Relaxed structures: AuAl2

In AuAl2, one Au atom in 16 was replaced by Cu or Zn. All runs used one cell of 48 atoms, in which the atoms and the lattice relaxed.

Cu substituting for Au in AuAl2 (Fm-3m), 1 in 16, relaxed in r2SCAN:
{"group": "Im-3m", "cell": {"a": 11.989}, "sites": [["Al", "16f", 0.1203, 0.1203, 0.1203], ["Al", "48k", 0.125, 0.3746, 0.3746], ["Au", "6b", 0, 0, 0.5], ["Au", "24h", 0, 0.2488, 0.2488], ["Cu", "2a", 0, 0, 0]]}

Cu substituting for Au in AuAl2 (Fm-3m), 1 in 16, relaxed in PBEsol:
{"group": "Im-3m", "cell": {"a": 11.975}, "sites": [["Al", "16f", 0.1203, 0.1203, 0.1203], ["Al", "48k", 0.125, 0.3746, 0.3746], ["Au", "6b", 0, 0, 0.5], ["Au", "24h", 0, 0.2488, 0.2488], ["Cu", "2a", 0, 0, 0]]}

Cu substituting for Au in AuAl2 (Fm-3m), 1 in 16, relaxed in r2SCAN+D3(BJ):
{"group": "Im-3m", "cell": {"a": 11.931}, "sites": [["Al", "16f", 0.1203, 0.1203, 0.1203], ["Al", "48k", 0.125, 0.3746, 0.3746], ["Au", "6b", 0, 0, 0.5], ["Au", "24h", 0, 0.2488, 0.2488], ["Cu", "2a", 0, 0, 0]]}

Zn substituting for Au in AuAl2 (Fm-3m), 1 in 16, relaxed in r2SCAN:
{"group": "Im-3m", "cell": {"a": 12.009}, "sites": [["Al", "16f", 0.1237, 0.1237, 0.1237], ["Al", "48k", 0.1246, 0.3747, 0.3747], ["Au", "6b", 0, 0, 0.5], ["Au", "24h", 0, 0.2492, 0.2492], ["Zn", "2a", 0, 0, 0]]}

Zn substituting for Au in AuAl2 (Fm-3m), 1 in 16, relaxed in PBEsol:
{"group": "Im-3m", "cell": {"a": 11.996}, "sites": [["Al", "16f", 0.1237, 0.1237, 0.1237], ["Al", "48k", 0.1247, 0.3747, 0.3747], ["Au", "6b", 0, 0, 0.5], ["Au", "24h", 0, 0.2493, 0.2493], ["Zn", "2a", 0, 0, 0]]}

Zn substituting for Au in AuAl2 (Fm-3m), 1 in 16, relaxed in r2SCAN+D3(BJ):
{"group": "Im-3m", "cell": {"a": 11.951}, "sites": [["Al", "16f", 0.1236, 0.1236, 0.1236], ["Al", "48k", 0.1247, 0.3748, 0.3748], ["Au", "6b", 0, 0, 0.5], ["Au", "24h", 0, 0.2493, 0.2493], ["Zn", "2a", 0, 0, 0]]}
